La2PN (P4/mmm)

This crystal was modelled from LaN (Fm-3m) by replacing 50% of the N by As in an ordered pattern, then replacing As by P.

Method
Structure relaxed by PBE in the program VASP. Relaxed separately: the machine-learned potential PET-OMat-S, r2SCAN (VASP) and BLYP (Quantum ESPRESSO).

Computing times, on virtual CPUs of a shared server
Method | k-points | One run
PBE (VASP) | 9×9×6 | not given
BLYP (Quantum ESPRESSO) | 9×9×6 | 2.4 min on 2 CPUs
r2SCAN (VASP) | 9×9×6 | not given
PET-OMat-S | n/a | under 1 s on 1 CPU
One run is the wall time to compute the 4-atom cell from scratch, at fixed geometry with those k-points, plus any analysis of its bands, orbitals and charges, which differs between methods.

A machine-learned potential finds that this structure, once disturbed, distorts and gains at least 144 meV per atom. The formation energy's elemental references include orthorhombic P.

Structure
The crystal is tetragonal (P4/mmm). Its primitive cell in fractional coordinates:
a, b, c = 4.047, 4.047, 5.746 Å; α, β, γ = 90°, 90°, 90°
P 0 0 0.5
N 0.5 0.5 0
La 0 0 0
La 0.5 0.5 0.5

Properties
Property | Method and value
Formation energy (eV/atom) | PBE gives −1.190, PET-OMat-S gives −1.221, r2SCAN gives −1.414
Volume per atom (Å³) | PBE gives 23.53, PET-OMat-S gives 23.56, r2SCAN gives 23.60, BLYP gives 24.69
Bulk modulus (GPa) | PET-OMat-S gives 94
Shear modulus (GPa) | PET-OMat-S gives 51
Highest TO phonon at Γ (cm⁻¹) | PBE gives 258, PET-OMat-S gives 262

It has no band gap in PBE. PBE in the program GPAW has no result, as it didn't converge within the allowed steps.

Stability
At 0 K, PBE finds it unstable, with imaginary vibration at the zone centre (down to 224i cm⁻¹).